Computed properties of BaSrScTiO6 (F-43m)

BaSrScTiO6 was built from Ba2ScTiO6 (Fm-3m) by replacing 50% of the Ba by Sr in an ordered pattern.

How was it computed?
The geometry is from r2SCAN (our DFT code, 500 eV cutoff) under symmetry constraints. Values from the hybrid HSE06 (our DFT code), the machine-learned potential MACE-MPA-0 and AM05 (Quantum ESPRESSO) follow a separate relaxation.

Computing times, on virtual CPUs of a shared AMD EPYC server
Method | k-points | One run
r2SCAN (our DFT code) | 7×7×7 | 48 s on 1 CPU
AM05 (Quantum ESPRESSO) | 7×7×7 | not given
OFR2 (VASP) | 7×7×7 | not given
r2SCAN (our DFT code, second run) | 7×7×7 | 19 s on 1 CPU
HSE06 (our DFT code) | 7×7×7 | 47 s on 6 CPUs
MACE-MPA-0 | n/a | 1.6 s on 1 CPU
One run is the wall time to compute the 10-atom cell from scratch, at fixed geometry with those k-points, plus any analysis of its bands, orbitals and charges, which differs between methods.

HSE06 tends to make a metal's bands too wide and its moments too large, so a GGA is often nearer to measurement. The density of states is a broadened average over interpolated bands, and can be 20% or more from the value at the Fermi level itself.

Where are the atoms?
data_BaSrScTiO6
_symmetry_space_group_name_H-M 'F-43m'
_symmetry_Int_Tables_number 216
_cell_length_a 8.091
_cell_length_b 8.091
_cell_length_c 8.091
_cell_angle_alpha 90
_cell_angle_beta 90
_cell_angle_gamma 90
loop_
_atom_site_label
_atom_site_fract_x
_atom_site_fract_y
_atom_site_fract_z
O1 0 0 0.258
Sc1 0 0 0
Ti1 0 0 0.5
Sr1 0.25 0.25 0.75
Ba1 0.25 0.25 0.25

What does the calculation predict?
Property | r2SCAN | HSE06 | MACE-MPA-0 | AM05
Formation energy (eV/atom) | −3.252 | −3.014 | −3.112 | −2.960
Volume per atom (Å³) | 13.24 | 13.15 | 13.55 | 13.10
Bulk modulus (GPa) | 155 | 157 | 143 | n/a
Density of states within 0.4 eV of E_F (states/eV per atom) | 0.60 | 0.45 | n/a | 0.61
Shear modulus (GPa) | 88 | 87 | 67 | n/a
Debye temperature from elasticity (K) | 577 | 573 | 507 | n/a

It has no band gap in r2SCAN, and the states at the Fermi level are mainly O p. It has none in HSE06 either.

What is known of its stability?
At 0 K, PBEsol in our DFT code finds no imaginary vibration at the zone centre, though MACE-MPA-0 finds it unstable, with imaginary vibration at the zone centre (down to 47i cm⁻¹).